Relaxed structures: Pd2Si

The amount of Bi in Pd2Si was varied, by putting it in place of one Si atom (site 2 of 2) in cells of 27 and 18 atoms. In each cell the atoms and the lattice relaxed.

Bi substituting for Si (site 2 of 2) in Pd2Si (P-62m), 11.1% Bi, relaxed in PBEsol (VASP):
{"group": "R3m", "cell": {"a": 11.46, "c": 10.304}, "sites": [["Bi", "3a", 0, 0, 0.1672], ["Pd", "9b", 0.0665, 0.5332, 0.8446], ["Pd", "9b", 0.071, 0.5355, 0.4964], ["Pd", "9b", 0.0758, 0.5379, 0.1612], ["Pd", "9b", 0.173, 0.0865, 0.667], ["Pd", "9b", 0.1902, 0.0951, 0.9854], ["Pd", "9b", 0.1949, 0.0974, 0.3442], ["Si", "3a", 0, 0, 0.4954], ["Si", "3a", 0, 0, 0.8337], ["Si", "18c", 0.0053, 0.3382, 0.3346]]}

Bi substituting for Si (site 2 of 2) in Pd2Si (P-62m), 16.7% Bi, relaxed in PBEsol (VASP):
{"group": "P-62m", "cell": {"a": 6.759, "c": 6.696}, "sites": [["Bi", "1a", 0, 0, 0], ["Pd", "3f", 0, 0.5991, 0], ["Pd", "3g", 0, 0.6235, 0.5], ["Pd", "6i", 0, 0.2915, 0.2701], ["Si", "1b", 0, 0, 0.5], ["Si", "4h", "1/3", "2/3", 0.2561]]}
